Relaxed structures: Al6Se7

In Al6Se7, every Se atom was replaced by S or Te. Each began in the structure of Al6Se7, and the atoms and the lattice relaxed within its symmetry.

Al6Te7 (P21/m), relaxed in PBEsol (GPAW):
{"group": "P2_1/m", "cell": {"a": 9.359, "b": 4.114, "c": 17.525, "beta": 99.95}, "sites": [["Al", "2e", 0.0177, 0.75, 0.6082], ["Al", "2e", 0.0365, 0.75, 0.1134], ["Al", "2e", 0.1769, 0.25, 0.8091], ["Al", "2e", 0.3236, 0.75, 0.4671], ["Al", "2e", 0.359, 0.25, 0.0437], ["Al", "2e", 0.4004, 0.75, 0.2726], ["Te", "2e", 0.1202, 0.75, 0.3318], ["Te", "2e", 0.1604, 0.75, 0.9837], ["Te", "2e", 0.1688, 0.25, 0.5315], ["Te", "2e", 0.2292, 0.25, 0.1731], ["Te", "2e", 0.2527, 0.75, 0.7258], ["Te", "2e", 0.45, 0.25, 0.9017], ["Te", "2e", 0.4675, 0.25, 0.4021]]}

Al6Te7 (P21/m), held on the lattice of Al6Se7, relaxed in PBEsol (GPAW):
{"group": "P2_1/m", "cell": {"a": 8.723, "b": 3.786, "c": 16.514, "beta": 100.36}, "sites": [["Al", "2e", 0.0186, 0.75, 0.6053], ["Al", "2e", 0.0619, 0.75, 0.1096], ["Al", "2e", 0.1511, 0.25, 0.8083], ["Al", "2e", 0.3225, 0.75, 0.4646], ["Al", "2e", 0.3542, 0.25, 0.0433], ["Al", "2e", 0.4754, 0.75, 0.2644], ["Te", "2e", 0.1129, 0.75, 0.3225], ["Te", "2e", 0.1557, 0.75, 0.9665], ["Te", "2e", 0.1811, 0.25, 0.538], ["Te", "2e", 0.2528, 0.25, 0.185], ["Te", "2e", 0.2704, 0.75, 0.7268], ["Te", "2e", 0.4486, 0.25, 0.897], ["Te", "2e", 0.4662, 0.25, 0.395]]}
